Relaxed structures: Zr6TiBi2

The amount of Hf in Zr6TiBi2 was varied, by putting it in place of one Zr atom (14-fold site) in cells of 27, 18 and 9 atoms. In each cell the atoms and the lattice relaxed.

Zr6TiBi2 (P-62m), relaxed in PBEsol (our DFT code):
{"group": "P-62m", "cell": {"a": 7.804, "c": 3.821}, "sites": [["Bi", "2c", "1/3", "2/3", 0], ["Ti", "1b", 0, 0, 0.5], ["Zr", "3f", 0, 0.7577, 0], ["Zr", "3g", 0, 0.3943, 0.5]]}

Zr6TiBi2 (P-62m), relaxed in LDA (GPAW):
{"group": "P-62m", "cell": {"a": 7.737, "c": 3.762}, "sites": [["Bi", "2d", "1/3", "2/3", 0.5], ["Ti", "1a", 0, 0, 0], ["Zr", "3f", 0, 0.395, 0], ["Zr", "3g", 0, 0.7573, 0.5]]}

Zr6TiBi2 (P-62m), relaxed in r2SCAN+SOC (our DFT code):
{"group": "P-62m", "cell": {"a": 7.832, "c": 3.93}, "sites": [["Bi", "2d", "1/3", "2/3", 0.5], ["Ti", "1a", 0, 0, 0], ["Zr", "3f", 0, 0.3951, 0], ["Zr", "3g", 0, 0.7596, 0.5]]}

Zr6TiBi2 (P-62m), relaxed in HSE06 (our DFT code):
{"group": "P-62m", "cell": {"a": 7.784, "c": 3.954}, "sites": [["Bi", "2d", "1/3", "2/3", 0.5], ["Ti", "1a", 0, 0, 0], ["Zr", "3f", 0, 0.3955, 0], ["Zr", "3g", 0, 0.7605, 0.5]]}

Zr6TiBi2 (P-62m), relaxed in HSEsol (our DFT code):
{"group": "P-62m", "cell": {"a": 7.735, "c": 3.899}, "sites": [["Bi", "2d", "1/3", "2/3", 0.5], ["Ti", "1a", 0, 0, 0], ["Zr", "3f", 0, 0.3961, 0], ["Zr", "3g", 0, 0.7599, 0.5]]}

Hf substituting for Zr (14-fold site) in Zr6TiBi2 (P-62m), 5.56% Hf, relaxed in r2SCAN (our DFT code):
27
Lattice="3.9191 6.7852 3.9272 -7.8357 -0.0015 3.9272 3.9166 -6.7837 3.9272" pbc="T T T"
Ti 0.007 -0.011 0.014
Zr -0.944 -1.637 1.977
Zr 1.89 -0.001 1.977
Zr -0.942 1.631 1.953
Zr 1.547 -2.679 3.927
Zr -3.1 0 3.93
Ti -0.003 0.005 3.929
Zr 1.55 2.684 3.93
Bi -0.001 -4.525 5.89
Bi -3.924 -2.274 5.893
Bi 3.919 -2.262 5.89
Zr -0.947 -1.633 5.881
Zr 1.888 0.004 5.881
Zr -0.944 1.635 5.901
Bi -3.922 2.27 5.889
Bi 3.931 2.262 5.893
Bi -0.005 4.532 5.889
Zr -2.377 -4.113 7.85
Zr 1.547 -2.679 7.85
Ti 0.005 -0.009 7.841
Zr 4.751 0.002 7.85
Zr -3.087 0.003 7.856
Zr 1.541 2.676 7.856
Zr -2.368 4.101 7.858
Zr -0.948 -1.612 9.816
Zr 1.87 0.015 9.816
Hf -0.932 1.614 9.82

Hf substituting for Zr (14-fold site) in Zr6TiBi2 (P-62m), 5.56% Hf, relaxed in PBEsol (our DFT code):
27
Lattice="3.9015 6.7508 3.8263 -7.7971 -0.0034 3.8263 3.8956 -6.7473 3.8263" pbc="T T T"
Ti 0.008 -0.013 0.016
Zr -0.949 -1.64 1.928
Zr 1.895 0.002 1.928
Zr -0.943 1.634 1.9
Zr 1.537 -2.662 3.827
Zr -3.081 -0.001 3.829
Ti -0.003 0.005 3.828
Zr 1.541 2.668 3.829
Bi -0.003 -4.502 5.738
Bi -3.904 -2.259 5.741
Bi 3.9 -2.249 5.738
Zr -0.951 -1.638 5.729
Zr 1.894 0.004 5.729
Bi -3.902 2.258 5.737
Bi 3.908 2.252 5.741
Bi -0.004 4.508 5.737
Zr -0.945 1.637 5.752
Zr -2.367 -4.095 7.649
Zr 1.538 -2.664 7.648
Ti 0.007 -0.011 7.637
Zr 4.73 0.003 7.649
Zr -3.07 0.002 7.653
Zr 1.533 2.66 7.653
Zr -2.357 4.082 7.655
Zr -0.95 -1.616 9.564
Zr 1.874 0.015 9.564
Hf -0.936 1.62 9.568

Hf substituting for Zr (14-fold site) in Zr6TiBi2 (P-62m), 5.56% Hf, relaxed in r2SCAN+SOC (our DFT code):
27
Lattice="3.9154 6.7789 3.9264 -7.8284 -0.0014 3.9264 3.913 -6.7774 3.9264" pbc="T T T"
Ti 0.006 -0.011 0.014
Zr -0.944 -1.637 1.976
Zr 1.89 -0.001 1.976
Zr -0.941 1.63 1.953
Zr 1.546 -2.678 3.926
Zr -3.098 0 3.929
Ti -0.003 0.005 3.928
Zr 1.549 2.683 3.929
Bi -0.001 -4.521 5.888
Bi -3.921 -2.272 5.891
Bi 3.915 -2.26 5.888
Zr -0.947 -1.633 5.879
Zr 1.887 0.004 5.879
Zr -0.944 1.635 5.899
Bi -3.919 2.269 5.888
Bi 3.928 2.259 5.891
Bi -0.005 4.528 5.888
Zr -2.375 -4.109 7.848
Zr 1.546 -2.677 7.848
Ti 0.005 -0.008 7.84
Zr 4.746 0.002 7.848
Zr -3.085 0.003 7.854
Zr 1.54 2.673 7.854
Zr -2.365 4.096 7.856
Zr -0.948 -1.61 9.814
Zr 1.868 0.015 9.814
Hf -0.932 1.614 9.818

Hf substituting for Zr (14-fold site) in Zr6TiBi2 (P-62m), 5.56% Hf, relaxed in HSE06 (our DFT code):
27
Lattice="3.8909 6.7413 3.9478 -7.7836 0.001 3.9478 3.8928 -6.7425 3.9479" pbc="T T T"
Ti 0.006 -0.011 0.012
Zr -0.934 -1.622 1.985
Zr 1.871 -0.002 1.985
Zr -0.933 1.616 1.964
Zr 1.537 -2.662 3.948
Zr -3.081 0.002 3.949
Ti -0.003 0.006 3.949
Zr 1.539 2.669 3.949
Bi 0.001 -4.496 5.92
Bi -3.895 -2.253 5.924
Bi 3.893 -2.249 5.92
Zr -0.935 -1.619 5.912
Zr 1.87 0 5.912
Zr -0.935 1.62 5.93
Bi 3.899 2.247 5.924
Bi -3.896 2.255 5.92
Bi -0.005 4.502 5.92
Zr -2.357 -4.082 7.893
Zr 1.539 -2.665 7.891
Zr -3.071 0.004 7.897
Ti 0.005 -0.008 7.884
Zr 4.714 0 7.893
Zr 1.532 2.661 7.897
Zr -2.353 4.075 7.899
Zr -0.937 -1.601 9.868
Zr 1.855 0.011 9.868
Hf -0.925 1.601 9.872

Hf substituting for Zr (14-fold site) in Zr6TiBi2 (P-62m), 5.56% Hf, relaxed in HSEsol (our DFT code):
27
Lattice="3.868 6.7001 3.891 -7.7365 0.0003 3.891 3.8685 -6.7005 3.8912" pbc="T T T"
Ti 0.006 -0.01 0.012
Zr -0.93 1.61 1.936
Zr -0.93 -1.616 1.957
Zr 1.865 -0.002 1.957
Zr 1.53 -2.65 3.892
Zr -3.066 0.001 3.893
Ti -0.003 0.005 3.893
Zr 1.532 2.656 3.893
Bi 0 -4.469 5.835
Bi -3.872 -2.24 5.838
Bi 3.87 -2.235 5.835
Zr -0.933 -1.614 5.828
Zr 1.864 0.001 5.828
Zr -0.932 1.614 5.846
Bi -3.873 2.241 5.835
Bi 3.876 2.233 5.838
Bi -0.005 4.474 5.835
Zr -2.341 -4.054 7.78
Zr 1.531 -2.652 7.778
Zr -3.057 0.004 7.783
Ti 0.004 -0.008 7.771
Zr 4.682 0.001 7.78
Zr 1.524 2.649 7.783
Zr -2.336 4.045 7.785
Zr -0.934 -1.595 9.726
Zr 1.848 0.011 9.726
Hf -0.922 1.597 9.73

Hf substituting for Zr (14-fold site) in Zr6TiBi2 (P-62m), 8.33% Hf, relaxed in r2SCAN (our DFT code):
{"group": "Amm2", "cell": {"a": 7.866, "b": 13.56, "c": 7.823}, "sites": [["Bi", "4d", 0, 0.167, 0.5], ["Bi", "4e", 0.5, 0.1657, 0.5003], ["Hf", "2b", 0.5, 0, 0.2381], ["Ti", "4c", 0.2492, 0, 0.9989], ["Zr", "2a", 0, 0, 0.2406], ["Zr", "4c", 0.2498, 0, 0.6046], ["Zr", "4d", 0, 0.1202, 0.8796], ["Zr", "4e", 0.5, 0.1203, 0.8823], ["Zr", "8f", 0.2507, 0.197, 0.1975]]}

Hf substituting for Zr (14-fold site) in Zr6TiBi2 (P-62m), 8.33% Hf, relaxed in PBEsol (our DFT code):
{"group": "Amm2", "cell": {"a": 7.652, "b": 13.509, "c": 7.786}, "sites": [["Bi", "4d", 0, 0.1669, 0.5], ["Bi", "4e", 0.5, 0.166, 0.5006], ["Hf", "2b", 0.5, 0, 0.2404], ["Ti", "4c", 0.2489, 0, 0.9984], ["Zr", "2a", 0, 0, 0.2423], ["Zr", "4c", 0.2499, 0, 0.6051], ["Zr", "4d", 0, 0.1215, 0.8788], ["Zr", "4e", 0.5, 0.1212, 0.8814], ["Zr", "8f", 0.2505, 0.1968, 0.1971]]}

Hf substituting for Zr (14-fold site) in Zr6TiBi2 (P-62m), 8.33% Hf, relaxed in r2SCAN+SOC (our DFT code):
{"group": "Amm2", "cell": {"a": 7.865, "b": 13.549, "c": 7.816}, "sites": [["Bi", "4d", 0, 0.1656, 0.4997], ["Bi", "4e", 0.5, 0.167, 0.5], ["Hf", "2a", 0, 0, 0.7617], ["Ti", "4c", 0.2509, 0, 0.001], ["Zr", "2b", 0.5, 0, 0.7592], ["Zr", "4c", 0.2501, 0, 0.3956], ["Zr", "4d", 0, 0.1204, 0.1178], ["Zr", "4e", 0.5, 0.1203, 0.1205], ["Zr", "8f", 0.2493, 0.1971, 0.8025]]}

Hf substituting for Zr (14-fold site) in Zr6TiBi2 (P-62m), 8.33% Hf, relaxed in HSE06 (our DFT code):
{"group": "Amm2", "cell": {"a": 7.909, "b": 13.469, "c": 7.778}, "sites": [["Bi", "4d", 0, 0.166, 0.4995], ["Bi", "4e", 0.5, 0.1669, 0.5001], ["Hf", "2a", 0, 0, 0.7624], ["Ti", "4c", 0.2509, 0, 0.001], ["Zr", "2b", 0.5, 0, 0.7602], ["Zr", "4c", 0.2502, 0, 0.3955], ["Zr", "4d", 0, 0.1199, 0.1179], ["Zr", "4e", 0.5, 0.1199, 0.1203], ["Zr", "8f", 0.2497, 0.1974, 0.8022]]}

Hf substituting for Zr (14-fold site) in Zr6TiBi2 (P-62m), 8.33% Hf, relaxed in HSEsol (our DFT code):
{"group": "Amm2", "cell": {"a": 7.796, "b": 13.389, "c": 7.73}, "sites": [["Bi", "4d", 0, 0.166, 0.4995], ["Bi", "4e", 0.5, 0.1669, 0.5001], ["Hf", "2a", 0, 0, 0.7614], ["Ti", "4c", 0.2507, 0, 0.001], ["Zr", "2b", 0.5, 0, 0.7597], ["Zr", "4c", 0.2501, 0, 0.3961], ["Zr", "4d", 0, 0.1202, 0.1183], ["Zr", "4e", 0.5, 0.1201, 0.1205], ["Zr", "8f", 0.2496, 0.1976, 0.802]]}

Hf substituting for Zr (14-fold site) in Zr6TiBi2 (P-62m), 16.7% Hf, relaxed in r2SCAN (our DFT code):
9
Lattice="0 0 3.9443 3.9011 -6.7568 0 7.8093 0.0041 0" pbc="T T T"
Zr 8.632 -6.748 0
Zr 5.436 -4.089 0
Zr 1.546 -2.678 0
Ti 0.008 -0.014 0
Zr 5.771 -6.739 1.972
Hf 2.973 -5.149 1.972
Bi 7.814 -4.495 1.972
Bi 3.894 -2.254 1.972
Zr 6.859 -1.606 1.972

Hf substituting for Zr (14-fold site) in Zr6TiBi2 (P-62m), 16.7% Hf, relaxed in PBEsol (our DFT code):
9
Lattice="0 0 3.8366 3.883 -6.7255 0 7.7831 0.0099 0" pbc="T T T"
Zr 8.605 -6.714 0
Zr 5.413 -4.074 0
Zr 1.536 -2.66 0
Ti 0.011 -0.02 0
Zr 5.762 -6.705 1.918
Hf 2.95 -5.11 1.918
Bi 7.781 -4.47 1.918
Bi 3.881 -2.238 1.918
Zr 6.826 -1.607 1.918

Hf substituting for Zr (14-fold site) in Zr6TiBi2 (P-62m), 16.7% Hf, relaxed in LDA (GPAW):
9
Lattice="0 0 3.7779 3.8483 -6.6655 0 7.7184 0.0125 0" pbc="T T T"
Zr 8.527 -6.653 0
Zr 5.368 -4.034 0
Zr 1.526 -2.643 0
Ti 0.011 -0.019 0
Zr 5.714 -6.644 1.889
Hf 2.921 -5.059 1.889
Bi 7.714 -4.428 1.889
Bi 3.848 -2.217 1.889
Zr 6.767 -1.592 1.889

Hf substituting for Zr (14-fold site) in Zr6TiBi2 (P-62m), 16.7% Hf, relaxed in r2SCAN+SOC (our DFT code):
9
Lattice="0 0 3.9441 3.8966 -6.7492 0 7.8019 0.005 0" pbc="T T T"
Zr 8.622 -6.741 0
Zr 5.432 -4.083 0
Zr 1.546 -2.677 0
Ti 0.007 -0.013 0
Zr 5.766 -6.731 1.972
Hf 2.968 -5.141 1.972
Bi 7.807 -4.489 1.972
Bi 3.89 -2.251 1.972
Zr 6.852 -1.605 1.972

Hf substituting for Zr (14-fold site) in Zr6TiBi2 (P-62m), 16.7% Hf, relaxed in HSE06 (our DFT code):
9
Lattice="0 0 3.966 3.882 -6.7238 0 7.761 -0.0017 0" pbc="T T T"
Zr 8.577 -6.719 0
Zr 5.41 -4.065 0
Zr 1.538 -2.665 0
Ti 0.007 -0.012 0
Zr 5.737 -6.713 1.983
Hf 2.96 -5.127 1.983
Bi 7.766 -4.478 1.983
Bi 3.874 -2.243 1.983
Zr 6.824 -1.603 1.983

Hf substituting for Zr (14-fold site) in Zr6TiBi2 (P-62m), 16.7% Hf, relaxed in HSEsol (our DFT code):
9
Lattice="0 0 3.9103 3.8568 -6.6802 0 7.7122 -0.0008 0" pbc="T T T"
Zr 8.518 -6.675 0
Zr 5.377 -4.035 0
Zr 1.531 -2.651 0
Ti 0.007 -0.012 0
Zr 5.704 -6.669 1.955
Hf 2.938 -5.089 1.955
Bi 7.717 -4.449 1.955
Bi 3.85 -2.228 1.955
Zr 6.779 -1.595 1.955
